Computed properties of Li2GeSe3 (Imm2)

This crystal was built from Cu2GeSe3 (Imm2) by replacing Cu by Li.

How was it computed?
VASP relaxed the cell in r2SCAN, with PBE PAW potentials (Li_sv, Ge_d, Se), a 520 eV cutoff, Gaussian smearing of 0.1 eV. That geometry also served for the hybrid HSE06 (VASP). A copy was also relaxed with PBEsol (VASP) and the machine-learned potential PET-OMat-S.

Computing times, on virtual CPUs of a shared Intel Xeon server
Method | k-points | One run
r2SCAN (VASP) | 10×10×10 | 4 min on 8 CPUs
PBEsol (VASP) | 10×10×10 | 4.4 min on 1 CPU
rSCAN (VASP) | 10×10×10 | 9.8 min on 4 CPUs
HSE06 (VASP) | 10×10×10 | 56 min on 16 CPUs
PET-OMat-S | n/a | under 1 s on 1 CPU
One run is the wall time to compute the 6-atom cell from scratch, at fixed geometry with those k-points, plus any analysis of its bands, orbitals and charges, which differs between methods. HSE06 (VASP) takes its exact exchange from every second k-point along each axis.

Where are the atoms?
The crystal is orthorhombic (Imm2). Its primitive cell in extended XYZ format, in Å:
6
Lattice="-3.9141 0 0 0 0 -5.9646 1.957 -6.0442 -2.9823" pbc="T T T"
Li 0 -4.044 -5.969
Li -1.957 -2 -2.987
Ge 0 0 -0.236
Se -1.957 0 -4.665
Se 0 -1.96 -1.444
Se -1.957 -4.084 -4.426

Li has 4 Se at 2.49 to 2.61 Å; Ge has 4 Se at 2.30 to 2.49 Å.

What is known of its stability?
At 0 K, PET-OMat-S finds no imaginary vibration in a supercell of 24 atoms.

What does the calculation predict?
Property | r2SCAN | HSE06 | PBEsol | PET-OMat-S
Band gap (eV) | 0.93 | 1.54 | 0.58 | n/a
Formation energy (eV/atom) | −0.904 | n/a | −0.746 | −0.782
Volume per atom (Å³) | 23.52 | n/a | 23.17 | 24.26
Bulk modulus (GPa) | n/a | n/a | n/a | 28
Harmonic-mean electron mass (m_e) | 0.359 | n/a | 0.332 | n/a
Harmonic-mean hole mass (m_e) | 0.94 | n/a | 0.90 | n/a

In r2SCAN the gap is indirect; the valence edge is mainly Se p; the conduction edge is mainly Se p and Ge s.